Relaxed structures: Cu

Films of Cu with (001) faces were cut to different thicknesses. Each has the bulk's composition, and bare surfaces. The in-plane lattice was held at the bulk's, and all atoms relaxed.

The (001) surface of Cu (Fm-3m), 5.3 Å film, relaxed in PBEsol (GPAW):
3
Lattice="2.5307 0 0 0 2.5307 0 0 0 16.559" pbc="T T F"
Cu 1.265 1.265 6.533
Cu 0 0 8.279
Cu 1.265 1.265 10.026

The (001) surface of Cu (Fm-3m), 8.9 Å film, relaxed in PBEsol (GPAW):
5
Lattice="2.5307 0 0 0 2.5307 0 0 0 20.118" pbc="T T F"
Cu 1.265 1.265 6.52
Cu 0 0 8.256
Cu 1.265 1.265 10.059
Cu 0 0 11.862
Cu 1.265 1.265 13.598
